Relaxed structures: TiPtGe2

Films of TiPtGe2 with (010) faces were cut to different thicknesses. Each has the bulk's composition, and bare surfaces. Indices refer to the conventional cell of the ordered crystal (Pmc21). The in-plane lattice was held at the bulk's, and all atoms relaxed.

TiPtGe2 (Pmc21), relaxed in r2SCAN (VASP):
{"group": "Pmc2_1", "cell": {"a": 3.481, "b": 6.42, "c": 5.977}, "sites": [["Ge", "2a", 0, 0.3113, 0.1798], ["Ge", "2b", 0.5, 0.1704, 0.8191], ["Pt", "2a", 0, 0.068, 0.5085], ["Ti", "2b", 0.5, 0.4378, 0.4927]]}

The (010) surface of TiPtGe2 (Pmc21), 6.4 Å film, relaxed in r2SCAN (VASP):
8
Lattice="5.9769 0 0 0 3.482 0 0 0 18.5113" pbc="T T F"
Pt 3.143 0 6.919
Ge 5.024 1.741 7.137
Ge 0.877 0 7.81
Ti 2.909 1.741 8.807
Ti 5.898 1.741 9.704
Ge 3.866 0 10.701
Ge 2.035 1.741 11.374
Pt 0.155 0 11.593

The (010) surface of TiPtGe2 (Pmc21), 6.4 Å film, relaxed in PBEsol (GPAW):
8
Lattice="6.0545 0 0 0 3.3507 0 0 0 18.5113" pbc="T T F"
Pt 3.183 0 6.851
Ge 5.032 1.675 7.143
Ge 0.955 0 7.826
Ti 2.939 1.675 8.857
Ti 5.966 1.675 9.655
Ge 3.982 0 10.685
Ge 2.005 1.675 11.368
Pt 0.156 0 11.66

The (010) surface of TiPtGe2 (Pmc21), 12.9 Å film, relaxed in r2SCAN (VASP):
16
Lattice="5.9769 0 0 0 3.482 0 0 0 24.9381" pbc="T T F"
Pt 3.155 0 6.894
Ge 5.005 1.741 7.116
Ge 0.925 0 7.899
Ti 2.905 1.741 8.806
Ti 5.927 1.741 9.638
Ge 4.04 0 10.499
Ge 1.909 1.741 11.366
Pt 0.042 0 12.026
Pt 3.03 0 12.912
Ge 4.898 1.741 13.572
Ge 1.051 0 14.44
Ti 2.938 1.741 15.301
Ti 5.894 1.741 16.132
Ge 3.913 0 17.039
Ge 2.016 1.741 17.822
Pt 0.167 0 18.044

The (010) surface of TiPtGe2 (Pmc21), 12.9 Å film, relaxed in PBEsol (GPAW):
16
Lattice="6.0545 0 0 0 3.3507 0 0 0 24.9381" pbc="T T F"
Pt 3.19 0 6.843
Ge 5.038 1.675 7.124
Ge 0.968 0 7.864
Ti 2.931 1.675 8.819
Ti 6.017 1.675 9.639
Ge 4.089 0 10.511
Ge 1.936 1.675 11.341
Pt 0.049 0 11.999
Pt 3.076 0 12.939
Ge 4.963 1.675 13.598
Ge 1.062 0 14.427
Ti 2.99 1.675 15.299
Ti 5.959 1.675 16.119
Ge 3.995 0 17.074
Ge 2.011 1.675 17.814
Pt 0.162 0 18.095

The (010) surface of TiPtGe2 (Pmc21), 19.3 Å film, relaxed in r2SCAN (VASP):
24
Lattice="5.9769 0 0 0 3.482 0 0 0 31.365" pbc="T T F"
Pt 3.162 0 6.92
Ge 5.012 1.741 7.133
Ge 0.928 0 7.915
Ti 2.91 1.741 8.823
Ti 5.934 1.741 9.654
Ge 4.049 0 10.517
Ge 1.912 1.741 11.377
Pt 0.054 0 12.044
Pt 3.024 0 12.923
Ge 4.886 1.741 13.569
Ge 1.061 0 14.484
Ti 2.93 1.741 15.282
Ti 5.918 1.741 16.083
Ge 4.05 0 16.881
Ge 1.898 1.741 17.796
Pt 0.035 0 18.442
Pt 3.042 0 19.321
Ge 4.901 1.741 19.988
Ge 1.06 0 20.848
Ti 2.946 1.741 21.711
Ti 5.898 1.741 22.542
Ge 3.917 0 23.45
Ge 2.024 1.741 24.232
Pt 0.174 0 24.445

The (010) surface of TiPtGe2 (Pmc21), 19.3 Å film, relaxed in PBEsol (GPAW):
24
Lattice="6.0545 0 0 0 3.3507 0 0 0 31.365" pbc="T T F"
Pt 3.192 0 6.833
Ge 5.037 1.675 7.117
Ge 0.972 0 7.859
Ti 2.931 1.675 8.811
Ti 6.019 1.675 9.627
Ge 4.093 0 10.502
Ge 1.935 1.675 11.328
Pt 0.052 0 11.997
Pt 3.077 0 12.923
Ge 4.957 1.675 13.593
Ge 1.08 0 14.434
Ti 2.981 1.675 15.281
Ti 6.009 1.675 16.084
Ge 4.108 0 16.931
Ge 1.929 1.675 17.772
Pt 0.049 0 18.442
Pt 3.079 0 19.368
Ge 4.962 1.675 20.037
Ge 1.066 0 20.863
Ti 2.992 1.675 21.738
Ti 5.958 1.675 22.554
Ge 4 0 23.506
Ge 2.01 1.675 24.248
Pt 0.165 0 24.532
